Relaxed structures: YCuCoP2

A uniaxial stress strained YCuCoP2 along [001]. Positive strain is tensile. The atoms and the rest of the lattice relaxed, so that the only stress is the imposed one.

YCuCoP2 (I-4m2), -1.5% uniaxial strain along [001], relaxed in PBE (VASP):
{"group": "I-4m2", "cell": {"a": 3.881, "c": 9.524}, "sites": [["Co", "2c", 0, 0.5, 0.25], ["Cu", "2d", 0, 0.5, 0.75], ["P", "4e", 0, 0, 0.3779], ["Y", "2a", 0, 0, 0]]}

YCuCoP2 (I-4m2), -3% uniaxial strain along [001], relaxed in PBE (VASP):
{"group": "I-4m2", "cell": {"a": 3.901, "c": 9.379}, "sites": [["Co", "2c", 0, 0.5, 0.25], ["Cu", "2d", 0, 0.5, 0.75], ["P", "4e", 0, 0, 0.3774], ["Y", "2a", 0, 0, 0]]}

YCuCoP2 (I-4m2), -4.5% uniaxial strain along [001], relaxed in PBE (VASP):
{"group": "I-4m2", "cell": {"a": 3.922, "c": 9.234}, "sites": [["Co", "2c", 0, 0.5, 0.25], ["Cu", "2d", 0, 0.5, 0.75], ["P", "4e", 0, 0, 0.3766], ["Y", "2a", 0, 0, 0]]}

YCuCoP2 (I-4m2), -4.5% uniaxial strain along [001], other dimensions held, relaxed in PBE (VASP):
{"group": "I-4m2", "cell": {"a": 3.862, "c": 9.234}, "sites": [["Co", "2c", 0, 0.5, 0.25], ["Cu", "2d", 0, 0.5, 0.75], ["P", "4e", 0, 0, 0.3779], ["Y", "2a", 0, 0, 0]]}
